Relaxed structures: SnO2

Shear strain was applied to SnO2 between [001] and [110]. The strain is the decrease of the right angle between them, in hundredths of a radian. Only the atoms relaxed in the strained cells.

SnO2 (P42/mnm), relaxed in rev-vdW-DF2 (VASP):
{"group": "P4_2/mnm", "cell": {"a": 4.796, "c": 3.235}, "sites": [["O", "4f", 0.1938, 0.8062, 0.5], ["Sn", "2a", 0, 0, 0]]}

SnO2 (P42/mnm), +1.2% shear strain between [001] and [110], relaxed in HSE06 (our DFT code):
{"group": "C2/m", "cell": {"a": 6.725, "b": 6.725, "c": 3.189, "beta": 90.69}, "sites": [["O", "4h", 0, 0.1939, 0.5], ["O", "4i", 0.1939, 0.5, 0.002], ["Sn", "2a", 0, 0, 0], ["Sn", "2d", 0, 0.5, 0.5]]}

SnO2 (P42/mnm), +1.2% shear strain between [001] and [110], relaxed in PBEsol (our DFT code):
{"group": "C2/m", "cell": {"a": 6.745, "b": 6.745, "c": 3.212, "beta": 90.69}, "sites": [["O", "4h", 0, 0.1937, 0.5], ["O", "4i", 0.1937, 0.5, 0.0022], ["Sn", "2a", 0, 0, 0], ["Sn", "2d", 0, 0.5, 0.5]]}

SnO2 (P42/mnm), +1.2% shear strain between [001] and [110], relaxed in r2SCAN (our DFT code):
{"group": "C2/m", "cell": {"a": 6.732, "b": 6.731, "c": 3.201, "beta": 90.69}, "sites": [["O", "4h", 0, 0.1941, 0.5], ["O", "4i", 0.1941, 0.5, 0.0021], ["Sn", "2a", 0, 0, 0], ["Sn", "2d", 0, 0.5, 0.5]]}

SnO2 (P42/mnm), +1.2% shear strain between [001] and [110], relaxed in r2SCAN+D3(BJ) (our DFT code):
{"group": "C2/m", "cell": {"a": 6.713, "b": 6.713, "c": 3.196, "beta": 90.69}, "sites": [["O", "4h", 0, 0.1942, 0.5], ["O", "4i", 0.1942, 0.5, 0.0022], ["Sn", "2a", 0, 0, 0], ["Sn", "2d", 0, 0.5, 0.5]]}

SnO2 (P42/mnm), +1.2% shear strain between [001] and [110], relaxed in HISS (our DFT code):
{"group": "C2/m", "cell": {"a": 6.676, "b": 6.676, "c": 3.167, "beta": 90.69}, "sites": [["O", "4h", 0, 0.1942, 0.5], ["O", "4i", 0.1942, 0.5, 0.0021], ["Sn", "2a", 0, 0, 0], ["Sn", "2d", 0, 0.5, 0.5]]}

SnO2 (P42/mnm), +2.4% shear strain between [001] and [110], relaxed in HSE06 (our DFT code):
{"group": "C2/m", "cell": {"a": 6.725, "b": 6.725, "c": 3.189, "beta": 91.38}, "sites": [["O", "4h", 0, 0.1939, 0.5], ["O", "4i", 0.1939, 0.5, 0.0041], ["Sn", "2a", 0, 0, 0], ["Sn", "2d", 0, 0.5, 0.5]]}

SnO2 (P42/mnm), +2.4% shear strain between [001] and [110], relaxed in PBEsol (our DFT code):
{"group": "C2/m", "cell": {"a": 6.745, "b": 6.745, "c": 3.212, "beta": 91.38}, "sites": [["O", "4h", 0, 0.1937, 0.5], ["O", "4i", 0.1938, 0.5, 0.0043], ["Sn", "2a", 0, 0, 0], ["Sn", "2d", 0, 0.5, 0.5]]}

SnO2 (P42/mnm), +2.4% shear strain between [001] and [110], relaxed in r2SCAN (our DFT code):
{"group": "C2/m", "cell": {"a": 6.732, "b": 6.731, "c": 3.201, "beta": 91.38}, "sites": [["O", "4h", 0, 0.1941, 0.5], ["O", "4i", 0.1941, 0.5, 0.0042], ["Sn", "2a", 0, 0, 0], ["Sn", "2d", 0, 0.5, 0.5]]}

SnO2 (P42/mnm), +2.4% shear strain between [001] and [110], relaxed in r2SCAN+D3(BJ) (our DFT code):
{"group": "C2/m", "cell": {"a": 6.713, "b": 6.713, "c": 3.197, "beta": 91.38}, "sites": [["O", "4h", 0, 0.1942, 0.5], ["O", "4i", 0.1943, 0.5, 0.0043], ["Sn", "2a", 0, 0, 0], ["Sn", "2d", 0, 0.5, 0.5]]}

SnO2 (P42/mnm), +2.4% shear strain between [001] and [110], relaxed in HISS (our DFT code):
{"group": "C2/m", "cell": {"a": 6.677, "b": 6.676, "c": 3.167, "beta": 91.38}, "sites": [["O", "4h", 0, 0.1942, 0.5], ["O", "4i", 0.1943, 0.5, 0.0041], ["Sn", "2a", 0, 0, 0], ["Sn", "2d", 0, 0.5, 0.5]]}

SnO2 (P42/mnm), +3.6% shear strain between [001] and [110], relaxed in HSE06 (our DFT code):
{"group": "C2/m", "cell": {"a": 6.726, "b": 6.725, "c": 3.189, "beta": 92.06}, "sites": [["O", "4h", 0, 0.1939, 0.5], ["O", "4i", 0.194, 0.5, 0.0061], ["Sn", "2a", 0, 0, 0], ["Sn", "2d", 0, 0.5, 0.5]]}

SnO2 (P42/mnm), +3.6% shear strain between [001] and [110], relaxed in PBEsol (our DFT code):
{"group": "C2/m", "cell": {"a": 6.746, "b": 6.745, "c": 3.213, "beta": 92.06}, "sites": [["O", "4h", 0, 0.1938, 0.5], ["O", "4i", 0.1938, 0.5, 0.0065], ["Sn", "2a", 0, 0, 0], ["Sn", "2d", 0, 0.5, 0.5]]}

SnO2 (P42/mnm), +3.6% shear strain between [001] and [110], relaxed in r2SCAN (our DFT code):
{"group": "C2/m", "cell": {"a": 6.733, "b": 6.731, "c": 3.201, "beta": 92.06}, "sites": [["O", "4h", 0, 0.1941, 0.5], ["O", "4i", 0.1942, 0.5, 0.0063], ["Sn", "2a", 0, 0, 0], ["Sn", "2d", 0, 0.5, 0.5]]}

SnO2 (P42/mnm), +3.6% shear strain between [001] and [110], relaxed in rev-vdW-DF2 (VASP):
{"group": "C2/m", "cell": {"a": 6.783, "b": 6.782, "c": 3.235, "beta": 92.06}, "sites": [["O", "4h", 0, 0.1938, 0.5], ["O", "4i", 0.1939, 0.5, 0.0067], ["Sn", "2a", 0, 0, 0], ["Sn", "2d", 0, 0.5, 0.5]]}

SnO2 (P42/mnm), +3.6% shear strain between [001] and [110], relaxed in r2SCAN+D3(BJ) (our DFT code):
{"group": "C2/m", "cell": {"a": 6.714, "b": 6.713, "c": 3.197, "beta": 92.06}, "sites": [["O", "4h", 0, 0.1942, 0.5], ["O", "4i", 0.1943, 0.5, 0.0065], ["Sn", "2a", 0, 0, 0], ["Sn", "2d", 0, 0.5, 0.5]]}

SnO2 (P42/mnm), +3.6% shear strain between [001] and [110], relaxed in HISS (our DFT code):
{"group": "C2/m", "cell": {"a": 6.677, "b": 6.676, "c": 3.168, "beta": 92.06}, "sites": [["O", "4h", 0, 0.1942, 0.5], ["O", "4i", 0.1943, 0.5, 0.0062], ["Sn", "2a", 0, 0, 0], ["Sn", "2d", 0, 0.5, 0.5]]}
